Crystal record: LiMnSn2F11 (C2/m)

The starting structure is that of NaZr2VF11 (C2/m), with V replaced by Mn, Zr replaced by Sn, and Na replaced by Li.

VASP relaxed the atoms and the lattice in PBE+U, with PBE PAW potentials (Li_sv, F, Mn_pv, Sn_d), a 520 eV cutoff, Gaussian smearing of 0.05 eV, U = 3.9 eV on Mn d and 5×5×3 k-points along the computed cell's own vectors. r2SCAN was run once at that geometry, with no U, from the same starting spins. The spins are collinear and spin–orbit coupling is left out, so no moment has an orbital part. An atom's moment is the part within a sphere round it, so the atoms' moments needn't add up to the cell's. In a test, such moments on V to Ni lay typically 0.2 to 0.4 μB from measured ordered moments.

Computing times, on virtual CPUs of a shared Intel Xeon server
Method | k-points | Work | Runs | Total CPU time
PBE+U (VASP) | 5×5×3 | 1 cell of 15 atoms, relaxed | 2 | 29 min
r2SCAN (VASP) | 5×5×3 | 1 cell of 15 atoms, fixed geometry | 1 | 49 min
A total includes any relaxation, mostly from another method's geometry, and further runs for band edges, spin states, other properties or references, whose cells and meshes can differ.

The PBE+U formation energy is against the pure elements, each relaxed by the same method but with no U on Mn. It includes the fitted corrections of Wang et al. (2021) that the Materials Project uses: −0.462 eV for each F and −1.668 eV for each Mn. In a test on known compounds, such values lay typically 0.05 eV per atom from measured enthalpies, and over 0.18 in one case of ten. It doesn't show whether the crystal is stable against other compounds.

Net spin moment of the 15-atom cell: PBE+U gives 5.00 μB, r2SCAN gives 5.00 μB
Formation energy: PBE+U gives −2.893 eV/atom
Volume: PBE+U gives 14.16 Å³ per atom

In PBE+U the state given has parallel spins, and a gap at the computed k-points. Its spins started with sizes of 5 μB on Mn. The crystal was relaxed from a start with parallel spins. No other order was tried, so the true one is left open. The relaxation kept the symmetry of the atoms and their starting spins. Any distortions of under 0.02 Å were then averaged out.

The crystal is monoclinic (C2/m). Its 15-atom cell in POSCAR format:
LiMnSn2F11
1.0
4.4945 -3.3527 -0.0651
4.4945 3.3527 -0.0651
-3.455 0 7.0975
Li F Mn Sn
1 11 1 2
Direct
0 0 0
0.7977 0.2084 0.7063
0.7916 0.2023 0.2937
0.2023 0.7916 0.2937
0.2084 0.7977 0.7063
0.5 0.5 0.5
0.3243 0.6757 0
0.6757 0.3243 0
0.7366 0.7366 0.353
0.2633 0.2633 0.647
0.7553 0.7553 0.8995
0.2447 0.2447 0.1005
0 0 0.5
0.5104 0.5104 0.7745
0.4896 0.4896 0.2255

Spin moments in μB, in the same order of atoms:
PBE+U: 0.00 0.02 0.02 0.02 0.02 0.00 0.00 0.00 0.01 0.01 0.00 0.00 4.67 0.02 0.02
r2SCAN: 0.00 0.02 0.02 0.02 0.02 0.00 0.00 0.00 0.02 0.02 0.00 0.00 4.62 0.03 0.03